Trigonal Ge2Ga2Se5 from first principles

This crystal was derived from Ge2Ga2Te5 (P-3m1; itself made from Ge2Sb2Te5 by substitution) by replacing Te by Se.

rev-vdW-DF2: plane-wave DFT (Quantum ESPRESSO), gave the structure
LDA: plane-wave DFT (GPAW), relaxed for itself

Computing times, on virtual CPUs of a shared server
Method | k-points | One run
rev-vdW-DF2 (Quantum ESPRESSO) | 10×10×2 | not given
LDA (GPAW) | 10×10×2 | 77 s on 2 CPUs
MS2 (GPAW) | 10×10×2 | 3.2 min on 2 CPUs
One run is the wall time to compute the 9-atom cell from scratch, at fixed geometry with those k-points, plus any analysis of its bands, orbitals and charges, which differs between methods.

A machine-learned potential finds that this structure, once disturbed, distorts and gains at least 34 meV per atom. The density of states is a broadened average over interpolated bands, and can be 20% or more from the value at the Fermi level itself.

data_Ge2Ga2Se5
_symmetry_space_group_name_H-M 'P-3m1'
_symmetry_Int_Tables_number 164
_cell_length_a 3.825
_cell_length_b 3.825
_cell_length_c 15.665
_cell_angle_alpha 90
_cell_angle_beta 90
_cell_angle_gamma 120
loop_
_atom_site_label
_atom_site_fract_x
_atom_site_fract_y
_atom_site_fract_z
Ga1 0 0 0.3262
Ge1 0.6667 0.3333 0.1079
Se1 0 0 0
Se2 0.3333 0.6667 0.2114
Se3 0.6667 0.3333 0.4035

At 0 K, local-orbital LDA in the program CP2K finds it unstable, with imaginary vibration at the zone centre (down to 57i cm⁻¹).

Method | Formation energy (eV/atom) | Volume per atom (Å³) | Density of states at E_F (states/eV per atom)
rev-vdW-DF2 | −0.356 | 22.05 | 0.18
LDA | −0.360 | 20.76 | 0.21

It has no band gap in rev-vdW-DF2.